Relaxed structures: Zr3Si3N8

In Zr3Si3N8, every Si atom was replaced by Sn or Hf. Each began in the structure of Zr3Si3N8, and the atoms and the lattice relaxed within its symmetry.

Zr3Sn3N8 (R-3m), relaxed in PBEsol (GPAW):
{"group": "R-3m", "cell": {"a": 6.388, "c": 15.787}, "sites": [["N", "6c", 0, 0, 0.2608], ["N", "18h", 0.0172, 0.5086, 0.2518], ["Sn", "9e", 0, 0.5, 0], ["Zr", "3b", 0, 0, 0.5], ["Zr", "6c", 0, 0, 0.1253]]}
